Monoclinic CuCdI3 from first principles

This crystal was derived from AgCdCl3 (C2/m) by replacing Cl by I, then replacing Ag by Cu.

Method
Our DFT code relaxed the cell in rVV10, with our DFT code's soft PAW datasets, plane waves to 420 eV, Gaussian smearing of 0.02 eV. A copy was also relaxed with the hybrid HSE06+D3(BJ) (our DFT code) and the machine-learned potential SevenNet-0+D3(BJ).

Computing times, on virtual CPUs of a shared AMD EPYC server
Method | k-points | One run
rVV10 (our DFT code) | 6×3×6 | 90 s on 1 CPU
r2SCAN+D3(BJ) (our DFT code) | 6×3×6 | 83 s on 1 CPU
N12-SX (VASP) | 3×2×3 | not given
HSE06+D3(BJ) (our DFT code) | 4×2×4 | 65 s on 2 CPUs
SevenNet-0+D3(BJ) | n/a | under 1 s on 1 CPU
One run is the wall time to compute the 10-atom cell from scratch, at fixed geometry with those k-points, plus any analysis of its bands, orbitals and charges, which differs between methods. Semilocal runs correct the energies, forces and stresses of HSE06+D3(BJ) (our DFT code) for a coarse k-mesh, and a single run's time leaves them out.

Spin-orbit coupling is left out of the properties listed below, though the crystal holds I. The formation energy's elemental references include the I2 molecule. HSE06+D3(BJ) (our DFT code): In tests on layered crystals, this functional made a layer's own lattice about 1% too small, and put the layers about 3% too close. The HSE06+D3(BJ) k-mesh is coarse, which can put its gap about 0.05 eV off. The geometry comes from the rVV10 functional, which tends to make lattice constants too large, by up to about 3%.

Structure
data_CuCdI3
_symmetry_space_group_name_H-M 'C2/m'
_symmetry_Int_Tables_number 12
_cell_length_a 18.667
_cell_length_b 4.328
_cell_length_c 8.55
_cell_angle_alpha 90
_cell_angle_beta 102.58
_cell_angle_gamma 90
loop_
_atom_site_label
_atom_site_fract_x
_atom_site_fract_y
_atom_site_fract_z
I1 0.1654 0 0.0818
I2 0.1733 0 0.5862
I3 0.4998 0 0.2448
Cu1 0.0459 0 0.3981
Cd1 0.3339 0 0.1696

Cd has 6 I at 3.02 to 3.07 Å.

Properties
Property | rVV10 | HSE06+D3(BJ) | SevenNet-0+D3(BJ)
Band gap (eV) | 1.04 | 2.51 | n/a
Formation energy (eV/atom) | −0.687 | −0.773 | −0.646
Volume per atom (Å³) | 33.71 | 31.39 | 32.11
Bulk modulus (GPa) | 23 | 25 | 23
Harmonic-mean electron mass (m_e) | 0.197 | n/a | n/a

In rVV10 the gap is nearly direct; the valence edge is mainly Cu d and I p. VdW-DF2 in the program VASP disagrees on the volume per atom, giving 37.73 Å³.

Stability
At 0 K, rVV10 finds no imaginary vibration at the zone centre.